Relaxed structures: LaInO

Films of LaInO with (100) faces were cut to different thicknesses. Each has the bulk's composition, and bare surfaces. Indices refer to the conventional cell of the ordered crystal (P4/nmm). The in-plane lattice was held at the bulk's, and all atoms relaxed.

LaInO (P4/nmm), relaxed in r2SCAN+D4:
{"group": "P4/nmm", "origin": 2, "cell": {"a": 4.079, "c": 8.545}, "sites": [["In", "2c", 0.25, 0.25, 0.4244], ["La", "2c", 0.25, 0.25, 0.8596], ["O", "2a", 0.25, 0.75, 0]]}

The (100) surface of LaInO (P4/nmm), 4.0 Å film, relaxed in r2SCAN:
6
Lattice="4.0926 0 0 0 8.5735 0 0 0 15.0227" pbc="T T F"
O 0 0.205 6.529
La 2.046 1.211 6.72
In 2.046 4.96 6.775
In 0 3.614 8.248
La 0 7.362 8.303
O 2.046 8.369 8.494

The (100) surface of LaInO (P4/nmm), 4.0 Å film, relaxed in PBEsol:
6
Lattice="4.0457 0 0 0 8.4633 0 0 0 15.0227" pbc="T T F"
O 0 0.187 6.535
La 2.023 1.198 6.714
In 2.023 4.918 6.775
In 0 3.545 8.247
La 0 7.266 8.309
O 2.023 8.276 8.488

The (100) surface of LaInO (P4/nmm), 4.0 Å film, relaxed in r2SCAN+D4:
6
Lattice="4.0789 0 0 0 8.5454 0 0 0 15.0227" pbc="T T F"
O 0 0.193 6.525
La 2.039 1.207 6.711
In 2.039 4.941 6.767
In 0 3.605 8.256
La 0 7.338 8.312
O 2.039 8.352 8.498

The (100) surface of LaInO (P4/nmm), 6.1 Å film, relaxed in r2SCAN:
9
Lattice="4.0926 0 0 0 8.5735 0 0 0 17.0454" pbc="T T F"
O 0 0.193 6.512
La 2.046 1.182 6.521
In 2.046 4.824 6.751
O 2.046 0.038 8.523
In 0 3.449 8.523
La 0 7.421 8.523
In 2.046 4.824 10.294
O 0 0.193 10.533
La 2.046 1.182 10.524

The (100) surface of LaInO (P4/nmm), 6.1 Å film, relaxed in PBEsol:
9
Lattice="4.0457 0 0 0 8.4633 0 0 0 17.0454" pbc="T T F"
O 0 0.18 6.525
La 2.023 1.177 6.54
In 2.023 4.79 6.794
O 2.023 0.044 8.523
In 0 3.345 8.523
La 0 7.323 8.523
In 2.023 4.79 10.252
O 0 0.18 10.52
La 2.023 1.177 10.505

The (100) surface of LaInO (P4/nmm), 6.1 Å film, relaxed in r2SCAN+D4:
9
Lattice="4.0789 0 0 0 8.5454 0 0 0 17.0454" pbc="T T F"
O 0 0.185 6.508
La 2.039 1.179 6.518
In 2.039 4.815 6.757
O 2.039 0.043 8.523
In 0 3.434 8.523
La 0 7.393 8.523
In 2.039 4.815 10.288
O 0 0.185 10.538
La 2.039 1.179 10.527

The (100) surface of LaInO (P4/nmm), 8.1 Å film, relaxed in r2SCAN:
12
Lattice="4.0926 0 0 0 8.5735 0 0 0 19.068" pbc="T T F"
O 0 0.386 6.474
La 2.046 1.373 6.604
In 2.046 4.818 7.107
La 0 7.474 8.367
O 2.046 0.112 8.491
In 0 3.429 8.851
In 2.046 5.144 10.217
O 0 8.461 10.578
La 2.046 1.099 10.701
In 0 3.756 11.961
La 0 7.201 12.464
O 2.046 8.188 12.594

The (100) surface of LaInO (P4/nmm), 8.1 Å film, relaxed in PBEsol:
12
Lattice="4.0457 0 0 0 8.4633 0 0 0 19.068" pbc="T T F"
O 0 0.39 6.498
La 2.023 1.38 6.634
In 2.023 4.79 7.109
La 0 7.378 8.374
O 2.023 0.119 8.501
In 0 3.36 8.859
In 2.023 5.104 10.209
O 0 8.344 10.568
La 2.023 1.085 10.694
In 0 3.673 11.959
La 0 7.084 12.434
O 2.023 8.073 12.57

The (100) surface of LaInO (P4/nmm), 8.1 Å film, relaxed in r2SCAN+D4:
12
Lattice="4.0789 0 0 0 8.5454 0 0 0 19.068" pbc="T T F"
O 0 0.378 6.47
La 2.039 1.369 6.6
In 2.039 4.805 7.106
La 0 7.446 8.369
O 2.039 0.115 8.491
In 0 3.415 8.852
In 2.039 5.13 10.216
O 0 8.43 10.577
La 2.039 1.1 10.699
In 0 3.74 11.962
La 0 7.176 12.468
O 2.039 8.168 12.598

The (100) surface of LaInO (P4/nmm), 10.1 Å film, relaxed in r2SCAN:
15
Lattice="4.0926 0 0 0 8.5735 0 0 0 21.0907" pbc="T T F"
O 0 0.383 6.409
La 2.046 1.354 6.608
In 2.046 4.776 7.522
O 2.046 0.007 8.405
La 0 7.418 8.365
In 0 3.289 8.998
La 2.046 1.068 10.545
In 2.046 5.186 10.545
O 0 8.316 10.545
In 0 3.289 12.093
O 2.046 0.007 12.686
La 0 7.418 12.726
In 2.046 4.776 13.569
La 2.046 1.354 14.482
O 0 0.383 14.682

The (100) surface of LaInO (P4/nmm), 10.1 Å film, relaxed in PBEsol:
15
Lattice="4.0457 0 0 0 8.4633 0 0 0 21.0907" pbc="T T F"
O 0 0.372 6.446
La 2.023 1.351 6.643
In 2.023 4.723 7.524
O 2.023 0.007 8.423
La 0 7.318 8.379
In 0 3.232 8.999
La 2.023 1.057 10.545
In 2.023 5.125 10.545
O 0 8.207 10.545
In 0 3.232 12.092
O 2.023 0.007 12.668
La 0 7.318 12.712
In 2.023 4.723 13.567
La 2.023 1.351 14.448
O 0 0.372 14.644

The (100) surface of LaInO (P4/nmm), 10.1 Å film, relaxed in r2SCAN+D4:
15
Lattice="4.0789 0 0 0 8.5454 0 0 0 21.0907" pbc="T T F"
O 0 0.378 6.408
La 2.039 1.354 6.608
In 2.039 4.762 7.521
O 2.039 0.01 8.406
La 0 7.39 8.366
In 0 3.279 9
La 2.039 1.065 10.545
In 2.039 5.172 10.545
O 0 8.286 10.545
In 0 3.279 12.09
O 2.039 0.01 12.684
La 0 7.39 12.724
In 2.039 4.762 13.57
La 2.039 1.354 14.483
O 0 0.378 14.683
